Crystal record: Zn8S2Se3Te3 (Pmm2)

This crystal was derived from Pb8S2Se3Te3 (Pmm2; itself made from Pb4SSe3 by substitution) by replacing Pb by Sn, then replacing Sn by Zn.

Method
Structure relaxed by PBE in the program VASP. Relaxed separately: the machine-learned potential SevenNet-0.

Computing times, on virtual CPUs of a shared server
Method | k-points | One run
PBE (VASP) | 7×4×3 | 2.3 min on 6 CPUs
SevenNet-0 | n/a | under 1 s on 1 CPU
One run is the wall time to compute the 16-atom cell from scratch, at fixed geometry with those k-points, plus any analysis of its bands, orbitals and charges, which differs between methods.

A machine-learned potential finds that this structure, once disturbed, distorts and gains at least 198 meV per atom. The density of states is a broadened average over interpolated bands, and can be 20% or more from the value at the Fermi level itself. The formation energy's elemental references include the S8 molecule.

Properties
Formation energy (eV/atom): PBE gives −0.346, SevenNet-0 gives −0.438
Volume per atom (Å³): PBE gives 21.97, SevenNet-0 gives 21.99
Density of states within 0.4 eV of E_F (states/eV per atom): PBE gives 0.18

It has no band gap in PBE, and the states at the Fermi level are mainly Te p and Zn s. Local-orbital PBE in the program CP2K has no result, as its relaxation didn't settle in 14 steps.

Stability
At 0 K, SevenNet-0 finds it unstable, with imaginary vibration at the zone centre (down to 102i cm⁻¹).

Structure
data_Zn8S2Se3Te3
_symmetry_space_group_name_H-M 'Pmm2'
_symmetry_Int_Tables_number 25
_cell_length_a 3.659
_cell_length_b 7.459
_cell_length_c 12.878
_cell_angle_alpha 90
_cell_angle_beta 90
_cell_angle_gamma 90
loop_
_atom_site_label
_atom_site_fract_x
_atom_site_fract_y
_atom_site_fract_z
S1 0 0.2518 0.4787
Se1 0 0.2531 0.9696
Se2 0.5 0.5 0.7161
Te1 0.5 0 0.7201
Te2 0.5 0 0.225
Te3 0.5 0.5 0.2269
Zn1 0 0.2714 0.7783
Zn2 0.5 0 0.0116
Zn3 0 0.2504 0.2986
Zn4 0.5 0 0.513
Zn5 0.5 0.5 0.0168
Zn6 0.5 0.5 0.5199